Orthorhombic ScB7N8 from first principles

ScB7N8 was built from AlB7N8 (Imm2; itself made from BN by substitution) by replacing Al by Sc.

Method
PBE+D3(BJ): plane-wave DFT (VASP), gave the structure

Computing times, on virtual CPUs of a shared server
Method | k-points | One run
PBE+D3(BJ) (VASP) | 12×12×12 | 4.4 min on 8 CPUs
One run is the wall time to compute the 16-atom cell from scratch, at fixed geometry with those k-points, plus any analysis of its bands, orbitals and charges, which differs between methods.

A machine-learned potential finds that this structure, once disturbed, distorts and gains at least 493 meV per atom. The density of states is a broadened average over interpolated bands, and can be 20% or more from the value at the Fermi level itself. The orbitals' densities at the program's own Fermi level add up to more than the PBE+D3(BJ) density of states. Two such values in three are over 10% too low, and some by half.

Structure
data_ScB7N8
_symmetry_space_group_name_H-M 'Imm2'
_symmetry_Int_Tables_number 44
_cell_length_a 2.605
_cell_length_b 24.945
_cell_length_c 4.678
_cell_angle_alpha 90
_cell_angle_beta 90
_cell_angle_gamma 90
loop_
_atom_site_label
_atom_site_fract_x
_atom_site_fract_y
_atom_site_fract_z
B1 0 0.25 0.0071
B2 0 0.3806 0.312
B3 0 0.1186 0.3163
B4 0 0.5 0.0211
N1 0 0.25 0.3405
N2 0 0.1204 0.6478
N3 0 0.382 0.6476
N4 0 0 0.423
N5 0 0.5 0.3011
Sc1 0 0 0.0454

Properties
Property | PBE+D3(BJ)
Formation energy (eV/atom) | −0.721
Volume per atom (Å³) | 9.50
Density of states within 0.4 eV of E_F (states/eV per atom) | 0.09

It has no band gap in PBE+D3(BJ), and the states at the Fermi level are mainly B p, N p and Sc d.